Relaxed structures: BaSbO2Cl

Films of BaSbO2Cl with (100) faces were cut to different thicknesses. Each has the bulk's composition, and bare surfaces. The in-plane lattice was held at the bulk's, and all atoms relaxed.

BaSbO2Cl (Cmcm), relaxed in HSE06:
{"group": "Cmcm", "cell": {"a": 5.88, "b": 13.018, "c": 5.524}, "sites": [["Ba", "4c", 0, 0.127, 0.75], ["Cl", "4c", 0, 0.2477, 0.25], ["O", "8e", 0.2151, 0.5, 0], ["Sb", "4c", 0, 0.4318, 0.75]]}

BaSbO2Cl (Cmcm), relaxed in r2SCAN+D3(BJ):
{"group": "Cmcm", "cell": {"a": 5.856, "b": 12.752, "c": 5.531}, "sites": [["Ba", "4c", 0, 0.1287, 0.75], ["Cl", "4c", 0, 0.2483, 0.25], ["O", "8e", 0.2167, 0.5, 0], ["Sb", "4c", 0, 0.4301, 0.75]]}

The (100) surface of BaSbO2Cl (Cmcm), 5.8 Å film, relaxed in HSE06:
20
Lattice="13.0232 0 0 0 5.5235 0 0 0 18.471" pbc="T T F"
O 0 0 4.275
O 0 2.762 4.275
Sb 12.141 1.381 5.352
Sb 0.882 4.143 5.352
O 0 0 6.808
O 0 2.762 6.808
Ba 1.565 1.381 8.212
Ba 11.458 4.143 8.212
Cl 4.762 1.381 8.77
Cl 8.261 4.143 8.77
Cl 11.273 1.381 9.701
Cl 1.75 4.143 9.701
Ba 8.077 1.381 10.259
Ba 4.946 4.143 10.259
O 6.512 0 11.663
O 6.512 2.762 11.663
Sb 5.63 1.381 13.119
Sb 7.393 4.143 13.119
O 6.512 0 14.196
O 6.512 2.762 14.196

The (100) surface of BaSbO2Cl (Cmcm), 5.8 Å film, relaxed in PBEsol:
20
Lattice="12.6412 0 0 0 5.5291 0 0 0 18.471" pbc="T T F"
O 0 0 4.269
O 0 2.765 4.269
Sb 11.752 1.382 5.367
Sb 0.89 4.147 5.367
O 0 0 6.844
O 0 2.765 6.844
Ba 1.508 1.382 8.262
Ba 11.133 4.147 8.262
Cl 4.684 1.382 8.794
Cl 7.957 4.147 8.794
Cl 11.005 1.382 9.677
Cl 1.637 4.147 9.677
Ba 7.828 1.382 10.209
Ba 4.813 4.147 10.209
O 6.321 0 11.627
O 6.321 2.765 11.627
Sb 5.431 1.382 13.104
Sb 7.21 4.147 13.104
O 6.321 0 14.202
O 6.321 2.765 14.202

The (100) surface of BaSbO2Cl (Cmcm), 5.8 Å film, relaxed in r2SCAN:
20
Lattice="12.9249 0 0 0 5.5439 0 0 0 18.471" pbc="T T F"
O 0 0 4.243
O 0 2.772 4.243
Sb 12.038 1.386 5.328
Sb 0.886 4.158 5.328
O 0 0 6.788
O 0 2.772 6.788
Ba 1.565 1.386 8.198
Ba 11.36 4.158 8.198
Cl 4.771 1.386 8.801
Cl 8.154 4.158 8.801
Cl 11.233 1.386 9.67
Cl 1.692 4.158 9.67
Ba 8.027 1.386 10.273
Ba 4.898 4.158 10.273
O 6.462 0 11.683
O 6.462 2.772 11.683
Sb 5.576 1.386 13.143
Sb 7.349 4.158 13.143
O 6.462 0 14.228
O 6.462 2.772 14.228

The (100) surface of BaSbO2Cl (Cmcm), 5.8 Å film, relaxed in r2SCAN+D3(BJ):
20
Lattice="12.7512 0 0 0 5.5312 0 0 0 18.471" pbc="T T F"
O 0 0 4.233
O 0 2.766 4.233
Sb 11.863 1.383 5.318
Sb 0.889 4.148 5.318
O 0 0 6.776
O 0 2.766 6.776
Ba 1.552 1.383 8.193
Ba 11.199 4.148 8.193
Cl 4.74 1.383 8.8
Cl 8.011 4.148 8.8
Cl 11.116 1.383 9.671
Cl 1.636 4.148 9.671
Ba 7.928 1.383 10.278
Ba 4.823 4.148 10.278
O 6.376 0 11.695
O 6.376 2.766 11.695
Sb 5.487 1.383 13.153
Sb 7.264 4.148 13.153
O 6.376 0 14.238
O 6.376 2.766 14.238

The (100) surface of BaSbO2Cl (Cmcm), 8.7 Å film, relaxed in HSE06:
30
Lattice="13.0232 0 0 0 5.5235 0 0 0 21.3818" pbc="T T F"
O 0 0 6.504
O 0 2.762 6.504
Cl 5.147 1.381 6.626
Cl 7.876 4.143 6.626
Sb 12.178 1.381 7.617
Sb 0.845 4.143 7.617
Ba 8.145 1.381 7.768
Ba 4.878 4.143 7.768
O 0 0 9.026
O 0 2.762 9.026
O 6.512 0 9.436
O 6.512 2.762 9.436
Ba 1.442 1.381 10.691
Sb 5.625 1.381 10.691
Cl 9.658 1.381 10.691
Cl 3.365 4.143 10.691
Sb 7.398 4.143 10.691
Ba 11.581 4.143 10.691
O 6.512 0 11.946
O 6.512 2.762 11.946
O 0 0 12.356
O 0 2.762 12.356
Ba 8.145 1.381 13.614
Ba 4.878 4.143 13.614
Sb 12.178 1.381 13.765
Sb 0.845 4.143 13.765
Cl 5.147 1.381 14.755
Cl 7.876 4.143 14.755
O 0 0 14.878
O 0 2.762 14.878

The (100) surface of BaSbO2Cl (Cmcm), 8.7 Å film, relaxed in PBEsol:
30
Lattice="12.6412 0 0 0 5.5291 0 0 0 21.3818" pbc="T T F"
O 0 0 6.496
O 0 2.765 6.496
Cl 4.974 1.382 6.702
Cl 7.667 4.147 6.702
Sb 11.792 1.382 7.633
Sb 0.849 4.147 7.633
Ba 7.915 1.382 7.791
Ba 4.726 4.147 7.791
O 0 0 9.059
O 0 2.765 9.059
O 6.321 0 9.421
O 6.321 2.765 9.421
Ba 1.433 1.382 10.691
Sb 5.419 1.382 10.691
Cl 9.369 1.382 10.691
Cl 3.272 4.147 10.691
Sb 7.222 4.147 10.691
Ba 11.208 4.147 10.691
O 6.321 0 11.961
O 6.321 2.765 11.961
O 0 0 12.323
O 0 2.765 12.323
Ba 7.915 1.382 13.591
Ba 4.726 4.147 13.591
Sb 11.792 1.382 13.749
Sb 0.849 4.147 13.749
Cl 4.974 1.382 14.68
Cl 7.667 4.147 14.68
O 0 0 14.886
O 0 2.765 14.886

The (100) surface of BaSbO2Cl (Cmcm), 8.7 Å film, relaxed in r2SCAN:
30
Lattice="12.9249 0 0 0 5.5439 0 0 0 21.3818" pbc="T T F"
O 0 0 6.491
O 0 2.772 6.491
Cl 5.099 1.386 6.641
Cl 7.826 4.158 6.641
Sb 12.078 1.386 7.613
Sb 0.847 4.158 7.613
Ba 8.1 1.386 7.769
Ba 4.825 4.158 7.769
O 0 0 9.029
O 0 2.772 9.029
O 6.462 0 9.43
O 6.462 2.772 9.43
Ba 1.456 1.386 10.691
Sb 5.572 1.386 10.691
Cl 9.598 1.386 10.691
Cl 3.327 4.158 10.691
Sb 7.353 4.158 10.691
Ba 11.469 4.158 10.691
O 6.462 0 11.952
O 6.462 2.772 11.952
O 0 0 12.353
O 0 2.772 12.353
Ba 8.1 1.386 13.613
Ba 4.825 4.158 13.613
Sb 12.078 1.386 13.769
Sb 0.847 4.158 13.769
Cl 5.099 1.386 14.74
Cl 7.826 4.158 14.74
O 0 0 14.891
O 0 2.772 14.891

The (100) surface of BaSbO2Cl (Cmcm), 8.7 Å film, relaxed in r2SCAN+D3(BJ):
30
Lattice="12.7512 0 0 0 5.5312 0 0 0 21.3818" pbc="T T F"
O 0 0 6.494
O 0 2.766 6.494
Cl 5.002 1.383 6.651
Cl 7.749 4.148 6.651
Sb 11.905 1.383 7.618
Sb 0.846 4.148 7.618
Ba 8.008 1.383 7.771
Ba 4.743 4.148 7.771
O 0 0 9.03
O 0 2.766 9.03
O 6.376 0 9.431
O 6.376 2.766 9.431
Ba 1.455 1.383 10.691
Sb 5.485 1.383 10.691
Cl 9.479 1.383 10.691
Cl 3.272 4.148 10.691
Sb 7.266 4.148 10.691
Ba 11.296 4.148 10.691
O 6.376 0 11.951
O 6.376 2.766 11.951
O 0 0 12.351
O 0 2.766 12.351
Ba 8.008 1.383 13.611
Ba 4.743 4.148 13.611
Sb 11.905 1.383 13.764
Sb 0.846 4.148 13.764
Cl 5.002 1.383 14.731
Cl 7.749 4.148 14.731
O 0 0 14.888
O 0 2.766 14.888

The (100) surface of BaSbO2Cl (Cmcm), 11.6 Å film, relaxed in HSE06:
40
Lattice="13.0232 0 0 0 5.5235 0 0 0 24.2926" pbc="T T F"
O 0 0 6.404
O 0 2.762 6.404
Cl 3.808 1.381 7.484
Sb 12.18 1.381 7.517
Sb 0.844 4.143 7.517
Cl 9.215 4.143 7.484
Ba 8.373 1.381 8.093
Ba 4.65 4.143 8.093
O 0 0 8.936
O 0 2.762 8.936
O 6.512 0 9.468
O 6.512 2.762 9.468
Ba 1.55 1.381 10.478
Ba 11.473 4.143 10.478
Cl 9.8 1.381 10.749
Cl 3.223 4.143 10.749
Sb 5.616 1.381 10.757
Sb 7.407 4.143 10.757
O 6.512 0 11.999
O 6.512 2.762 11.999
O 0 0 12.294
O 0 2.762 12.294
Cl 3.289 1.381 13.544
Sb 12.128 1.381 13.535
Sb 0.895 4.143 13.535
Cl 9.734 4.143 13.544
Ba 8.062 1.381 13.815
Ba 4.961 4.143 13.815
O 0 0 14.825
O 0 2.762 14.825
O 6.512 0 15.356
O 6.512 2.762 15.356
Ba 1.862 1.381 16.199
Ba 11.161 4.143 16.199
Sb 5.668 1.381 16.775
Cl 10.319 1.381 16.809
Cl 2.704 4.143 16.809
Sb 7.355 4.143 16.775
O 6.512 0 17.888
O 6.512 2.762 17.888

The (100) surface of BaSbO2Cl (Cmcm), 11.6 Å film, relaxed in PBEsol:
40
Lattice="12.6412 0 0 0 5.5291 0 0 0 24.2926" pbc="T T F"
O 0 0 6.405
O 0 2.765 6.405
Sb 11.8 1.382 7.55
Sb 0.841 4.147 7.55
Cl 3.529 1.382 7.787
Cl 9.112 4.147 7.787
Ba 8.147 1.382 8.139
Ba 4.494 4.147 8.139
O 0 0 8.979
O 0 2.765 8.979
O 6.321 0 9.45
O 6.321 2.765 9.45
Ba 1.536 1.382 10.505
Ba 11.105 4.147 10.505
Sb 5.407 1.382 10.771
Cl 9.494 1.382 10.79
Cl 3.147 4.147 10.79
Sb 7.235 4.147 10.771
O 6.321 0 12.019
O 6.321 2.765 12.019
O 0 0 12.274
O 0 2.765 12.274
Cl 3.174 1.382 13.503
Sb 11.727 1.382 13.521
Sb 0.914 4.147 13.521
Cl 9.467 4.147 13.503
Ba 7.856 1.382 13.788
Ba 4.785 4.147 13.788
O 0 0 14.843
O 0 2.765 14.843
O 6.321 0 15.313
O 6.321 2.765 15.313
Ba 1.826 1.382 16.153
Ba 10.815 4.147 16.153
Cl 9.85 1.382 16.505
Cl 2.791 4.147 16.505
Sb 5.479 1.382 16.743
Sb 7.162 4.147 16.743
O 6.321 0 17.887
O 6.321 2.765 17.887

The (100) surface of BaSbO2Cl (Cmcm), 11.6 Å film, relaxed in r2SCAN:
40
Lattice="12.9249 0 0 0 5.5439 0 0 0 24.2926" pbc="T T F"
O 0 0 6.397
O 0 2.772 6.397
Sb 12.084 1.386 7.524
Sb 0.841 4.158 7.524
Cl 3.623 1.386 7.652
Cl 9.302 4.158 7.652
Ba 8.335 1.386 8.093
Ba 4.59 4.158 8.093
O 0 0 8.946
O 0 2.772 8.946
O 6.462 0 9.438
O 6.462 2.772 9.438
Ba 1.564 1.386 10.49
Ba 11.361 4.158 10.49
Sb 5.562 1.386 10.747
Sb 7.363 4.158 10.747
Cl 9.717 1.386 10.774
Cl 3.208 4.158 10.774
O 6.462 0 11.988
O 6.462 2.772 11.988
O 0 0 12.305
O 0 2.772 12.305
Cl 3.254 1.386 13.518
Sb 12.025 1.386 13.546
Sb 0.9 4.158 13.546
Cl 9.671 4.158 13.518
Ba 8.027 1.386 13.803
Ba 4.898 4.158 13.803
O 0 0 14.854
O 0 2.772 14.854
O 6.462 0 15.347
O 6.462 2.772 15.347
Ba 1.872 1.386 16.2
Ba 11.052 4.158 16.2
Cl 10.086 1.386 16.64
Cl 2.839 4.158 16.64
Sb 5.621 1.386 16.769
Sb 7.304 4.158 16.769
O 6.462 0 17.895
O 6.462 2.772 17.895

The (100) surface of BaSbO2Cl (Cmcm), 11.6 Å film, relaxed in r2SCAN+D3(BJ):
40
Lattice="12.7512 0 0 0 5.5312 0 0 0 24.2926" pbc="T T F"
O 0 0 6.406
O 0 2.766 6.406
Sb 11.912 1.383 7.536
Sb 0.84 4.148 7.536
Cl 3.565 1.383 7.664
Cl 9.186 4.148 7.664
Ba 8.216 1.383 8.083
Ba 4.536 4.148 8.083
O 0 0 8.953
O 0 2.766 8.953
O 6.376 0 9.448
O 6.376 2.766 9.448
Ba 1.56 1.383 10.499
Ba 11.192 4.148 10.499
Sb 5.474 1.383 10.755
Cl 9.578 1.383 10.776
Cl 3.174 4.148 10.776
Sb 7.277 4.148 10.755
O 6.376 0 11.994
O 6.376 2.766 11.994
O 0 0 12.298
O 0 2.766 12.298
Cl 3.202 1.383 13.517
Sb 11.85 1.383 13.537
Sb 0.902 4.148 13.537
Cl 9.549 4.148 13.517
Ba 7.935 1.383 13.794
Ba 4.816 4.148 13.794
O 0 0 14.844
O 0 2.766 14.844
O 6.376 0 15.339
O 6.376 2.766 15.339
Ba 1.84 1.383 16.21
Ba 10.911 4.148 16.21
Cl 9.941 1.383 16.628
Cl 2.811 4.148 16.628
Sb 5.536 1.383 16.756
Sb 7.215 4.148 16.756
O 6.376 0 17.886
O 6.376 2.766 17.886
